Relaxed structures: Si5C4Ge

Hydrostatic pressure was applied to Si5C4Ge. The atoms and the lattice relaxed at each pressure.

Si5C4Ge (R3m), at 2.5 GPa, relaxed in PBEsol (Quantum ESPRESSO) (doubtful: the cell's symmetry or starting geometry may have kept it from a lower structure):
{"group": "R3m", "cell": {"a": 3.026, "c": 45.867}, "sites": [["C", "3a", 0, 0, 0.0059], ["C", "3a", 0, 0, 0.394], ["C", "3a", 0, 0, 0.6177], ["C", "3a", 0, 0, 0.7821], ["Ge", "3a", 0, 0, 0.2163], ["Si", "3a", 0, 0, 0.0467], ["Si", "3a", 0, 0, 0.2704], ["Si", "3a", 0, 0, 0.4349], ["Si", "3a", 0, 0, 0.6586], ["Si", "3a", 0, 0, 0.8233]]}

Si5C4Ge (R3m), at 7.5 GPa, relaxed in PBEsol (Quantum ESPRESSO):
{"group": "R3m", "cell": {"a": 3.009, "c": 43.741}, "sites": [["C", "3a", 0, 0, 0.2144], ["C", "3a", 0, 0, 0.3855], ["C", "3a", 0, 0, 0.6046], ["C", "3a", 0, 0, 0.995], ["Ge", "3a", 0, 0, 0.789], ["Si", "3a", 0, 0, 0.1712], ["Si", "3a", 0, 0, 0.3427], ["Si", "3a", 0, 0, 0.5619], ["Si", "3a", 0, 0, 0.7333], ["Si", "3a", 0, 0, 0.9523]]}
